GeSn3C6 (Cm)

GeSn3C6 was built from GeSi3C6 (Cm; itself made from C by substitution) by replacing Si by Sn.

How was it computed?
Structure relaxed by PBE in the program VASP. Relaxed separately: the machine-learned potential PET-MAD-S 1.6.

Computing times, on virtual CPUs of a shared server
Method | k-points | One run
PBE (VASP) | 11×8×11 | 3.9 min on 16 CPUs
rSCAN (VASP) | 11×8×11 | 8.9 min on 16 CPUs
PET-MAD-S 1.6 | n/a | under 1 s on 1 CPU
One run is the wall time to compute the 10-atom cell from scratch, at fixed geometry with those k-points, plus any analysis of its bands, orbitals and charges, which differs between methods.

An atom moved by 1.1 Å as the cell relaxed, so its bonds may not be those that it was built with. The cell's proportions changed by 60% as it relaxed. A machine-learned potential finds that this structure, once disturbed, distorts and gains at least 378 meV per atom. The density of states is a broadened average over interpolated bands, and can be 20% or more from the value at the Fermi level itself. The formation energy's elemental references include diamond-cubic C.

Where are the atoms?
data_GeSn3C6
_symmetry_space_group_name_H-M 'Cm'
_symmetry_Int_Tables_number 8
_cell_length_a 20.529
_cell_length_b 2.663
_cell_length_c 6.205
_cell_angle_alpha 90
_cell_angle_beta 97.35
_cell_angle_gamma 90
loop_
_atom_site_label
_atom_site_fract_x
_atom_site_fract_y
_atom_site_fract_z
C1 0.0503 0 0.9955
C2 0.7653 0 0.8854
C3 0.7062 0 0.9861
C4 0.5216 0 0.9363
C5 0.1768 0 0.0333
C6 0.1154 0 0.1249
Sn1 0.6158 0 0.4559
Sn2 0.4279 0 0.7129
Sn3 0.2652 0 0.5659
Ge1 0.8554 0 0.0537

What does the calculation predict?
Method | Formation energy (eV/atom) | Volume per atom (Å³) | Density of states at E_F (states/eV per atom)
PBE | 0.762 | 16.82 | 0.24
PET-MAD-S 1.6 | 0.877 | 16.15 | n/a

It has no band gap in PBE, and the states at the Fermi level are mainly C p and Sn p.

What is known of its stability?
At 0 K, PET-MAD-S 1.6 finds it unstable, with imaginary vibration at the zone centre (down to 51i cm⁻¹). In PBE it is unstable against its elements.